Relaxed structures: RuRh

The outermost plane of Rh on both faces of a (10-11) film of RuRh was replaced by Co, Ni or Pt. The film has 16 atoms in its cell. They relaxed, at the in-plane lattice that an earlier step gave it.

A (10-11) film of RuRh, about 9 Å thick ({20-21} on the underlying hexagonal axes), relaxed in PBEsol:
16
Lattice="2.6935 0 0 -1.3468 8.8636 0 0 0 21.8364" pbc="T T F"
Rh 0 5.718 6.632
Ru 0 8.05 7.537
Ru 0 1.334 7.721
Rh 0 3.869 8.529
Rh 1.347 6.179 8.825
Ru 1.347 8.685 9.685
Ru 1.347 2.03 9.847
Rh 1.347 4.459 10.82
Rh 0 6.858 11.016
Ru 1.347 0.423 11.99
Ru 0 2.632 12.152
Rh 0 5.138 13.011
Rh 1.347 7.448 13.307
Ru 0 1.119 14.116
Ru 1.347 3.267 14.299
Rh 1.347 5.599 15.204

A (10-11) film of RuRh, about 9 Å thick ({20-21} on the underlying hexagonal axes), relaxed in r2SCAN:
16
Lattice="2.6935 0 0 -1.3468 8.8636 0 0 0 21.8364" pbc="T T F"
Rh 0 5.73 6.593
Ru 0 8.056 7.509
Ru 0 1.34 7.697
Rh 0 3.866 8.506
Rh 1.347 6.176 8.806
Ru 1.347 8.687 9.666
Ru 1.347 2.03 9.841
Rh 1.347 4.458 10.824
Rh 0 6.859 11.012
Ru 1.347 0.423 11.996
Ru 0 2.629 12.17
Rh 0 5.141 13.03
Rh 1.347 7.451 13.331
Ru 0 1.113 14.14
Ru 1.347 3.261 14.327
Rh 1.347 5.587 15.244

A (10-11) film of RuRh, about 9 Å thick ({20-21} on the underlying hexagonal axes), with Co for the outermost Rh, spin-polarized, relaxed in PBEsol:
16
Lattice="2.6935 0 0 -1.3468 8.8636 0 0 0 21.5721" pbc="T T F"
Co 0 5.714 6.65
Ru 0 8.069 7.389
Ru 0 1.353 7.588
Rh 0 3.884 8.402
Rh 1.347 6.182 8.668
Ru 1.347 8.69 9.547
Ru 1.347 2.032 9.718
Rh 1.347 4.461 10.684
Rh 0 6.856 10.888
Ru 1.347 0.421 11.854
Ru 0 2.627 12.025
Rh 0 5.135 12.905
Rh 1.347 7.432 13.17
Ru 0 1.1 13.984
Ru 1.347 3.248 14.183
Co 1.347 5.603 14.922

A (10-11) film of RuRh, about 9 Å thick ({20-21} on the underlying hexagonal axes), with Co for the outermost Rh, spin-polarized, relaxed in r2SCAN:
16
Lattice="2.6935 0 0 -1.3468 8.8636 0 0 0 21.5721" pbc="T T F"
Co 0 5.69 6.578
Ru 0 8.092 7.343
Ru 0 1.372 7.565
Rh 0 3.89 8.406
Rh 1.347 6.195 8.653
Ru 1.347 8.697 9.52
Ru 1.347 2.031 9.717
Rh 1.347 4.46 10.687
Rh 0 6.857 10.885
Ru 1.347 0.422 11.855
Ru 0 2.62 12.052
Rh 0 5.122 12.919
Rh 1.347 7.427 13.166
Ru 0 1.081 14.007
Ru 1.347 3.225 14.229
Co 1.347 5.627 14.994

A (10-11) film of RuRh, about 9 Å thick ({20-21} on the underlying hexagonal axes), with Ni for the outermost Rh, relaxed in PBEsol:
16
Lattice="2.6935 0 0 -1.3468 8.8636 0 0 0 21.5721" pbc="T T F"
Ni 0 5.762 6.645
Ru 0 8.082 7.391
Ru 0 1.36 7.59
Rh 0 3.887 8.429
Rh 1.347 6.182 8.674
Ru 1.347 8.697 9.544
Ru 1.347 2.036 9.722
Rh 1.347 4.464 10.702
Rh 0 6.853 10.87
Ru 1.347 0.418 11.85
Ru 0 2.62 12.028
Rh 0 5.135 12.898
Rh 1.347 7.43 13.143
Ru 0 1.094 13.982
Ru 1.347 3.235 14.181
Ni 1.347 5.555 14.927

A (10-11) film of RuRh, about 9 Å thick ({20-21} on the underlying hexagonal axes), with Ni for the outermost Rh, relaxed in r2SCAN:
16
Lattice="2.6935 0 0 -1.3468 8.8636 0 0 0 21.5721" pbc="T T F"
Ni 0 5.777 6.615
Ru 0 8.095 7.359
Ru 0 1.372 7.567
Rh 0 3.89 8.411
Rh 1.347 6.181 8.651
Ru 1.347 8.702 9.523
Ru 1.347 2.036 9.717
Rh 1.347 4.463 10.708
Rh 0 6.854 10.864
Ru 1.347 0.417 11.855
Ru 0 2.615 12.049
Rh 0 5.136 12.921
Rh 1.347 7.427 13.161
Ru 0 1.082 14.006
Ru 1.347 3.222 14.213
Ni 1.347 5.539 14.957

A (10-11) film of RuRh, about 9 Å thick ({20-21} on the underlying hexagonal axes), with Pt for the outermost Rh, relaxed in PBEsol:
16
Lattice="2.6935 0 0 -1.3468 8.8636 0 0 0 21.5721" pbc="T T F"
Pt 0 5.701 6.433
Ru 0 8.085 7.381
Ru 0 1.354 7.592
Rh 0 3.875 8.436
Rh 1.347 6.189 8.69
Ru 1.347 8.69 9.539
Ru 1.347 2.032 9.722
Rh 1.347 4.46 10.705
Rh 0 6.857 10.867
Ru 1.347 0.421 11.85
Ru 0 2.627 12.033
Rh 0 5.128 12.882
Rh 1.347 7.442 13.136
Ru 0 1.1 13.98
Ru 1.347 3.232 14.191
Pt 1.347 5.616 15.139

A (10-11) film of RuRh, about 9 Å thick ({20-21} on the underlying hexagonal axes), with Pt for the outermost Rh, relaxed in r2SCAN:
16
Lattice="2.6935 0 0 -1.3468 8.8636 0 0 0 21.5721" pbc="T T F"
Pt 0 5.713 6.386
Ru 0 8.097 7.35
Ru 0 1.367 7.569
Rh 0 3.88 8.421
Rh 1.347 6.189 8.67
Ru 1.347 8.695 9.516
Ru 1.347 2.033 9.716
Rh 1.347 4.459 10.714
Rh 0 6.858 10.858
Ru 1.347 0.42 11.856
Ru 0 2.622 12.056
Rh 0 5.128 12.902
Rh 1.347 7.437 13.151
Ru 0 1.087 14.003
Ru 1.347 3.22 14.222
Pt 1.347 5.604 15.186
